Tetragonal NaMnSe2 from first principles

NaMnSe2 was derived from KMnTe2 (I-4m2) by replacing Te by Se, then replacing K by Na.

How was it computed?
r2SCAN: meta-GGA DFT (our DFT code), gave the structure
HSE06: hybrid DFT (our DFT code), relaxed for itself
PBEsol: plane-wave DFT (our DFT code), relaxed for itself

Computing times, on virtual CPUs of a shared Intel Xeon server
Method | k-points | One run
r2SCAN (our DFT code) | 9×9×9 | 3.2 min on 2 CPUs
r2SCAN (VASP) | 9×9×9 | not given
PBEsol (our DFT code) | 9×9×9 | 3.3 min on 1 CPU
SCAN (VASP) | 9×9×9 | not given
HSE06 (our DFT code) | 7×7×7 | 4 min on 6 CPUs
PBEsol+DMFT (w2dynamics) | 10×10×10 | not given
One run is the wall time to compute the 4-atom cell from scratch, at fixed geometry with those k-points, plus any analysis of its bands, orbitals and charges, which differs between methods. DMFT's k-points and times are for primitive cells, which can have fewer atoms, and one run covers its bands and all the iterations of its loop.

r2SCAN tends to overstate a metal's moments. The formation energy's elemental references include antiferromagnetic fcc Mn. HSE06 tends to make a metal's bands too wide and its moments too large, so a GGA is often nearer to measurement. The density of states is a broadened average over interpolated bands, and can be 20% or more from the value at the Fermi level itself. Bulk NaMnSe2 was computed with parallel spins. At its relaxed geometry under PBEsol, the lower of two antiparallel starts ends about 50 meV per magnetic atom higher, and no other order was tried.

What does the calculation predict?
Property | r2SCAN | HSE06 | PBEsol
Formation energy (eV/atom) | −0.880 | −0.802 | −0.535
Spin moment per atom (μB) | 1.00 | 1.00 | 1.00
Volume per atom (Å³) | 23.74 | 24.32 | 22.58
Bulk modulus (GPa) | n/a | n/a | 37
Density of states at E_F (states/eV per atom) | 0.36 | 0.27 | 0.35
Shear modulus (GPa) | n/a | n/a | 9

It has no band gap in r2SCAN, and the states at the Fermi level are mainly Se p and Mn d. It has none in HSE06 either. Dynamical mean-field theory (PBEsol+DMFT in w2dynamics; U = 6 eV and J = 0.76 eV on Mn d; a static U of 3 eV on Se p) describes the paramagnet at 600 K. Such results depend on U and J, and some true Mott insulators stay metals. The paramagnet is a bad metal, in which d electrons of Mn scatter too strongly to form quasiparticles, so it has no mass enhancement. It has unscreened d moments of up to 3.9 μB.

What is known of its stability?
At 0 K, r2SCAN finds no imaginary vibration at the zone centre, though HSE06 finds almost no stiffness against one strain.

Where are the atoms?
The crystal is tetragonal (I-4m2). Its primitive cell in extended XYZ format, in Å:
4
Lattice="0 -3.7711 0 -3.7711 0 0 1.8855 -1.8855 -6.6765" pbc="T T T"
Na 0 0 0
Mn 0 -1.886 -3.338
Se -1.886 -1.886 -1.788
Se 0 -3.771 -4.888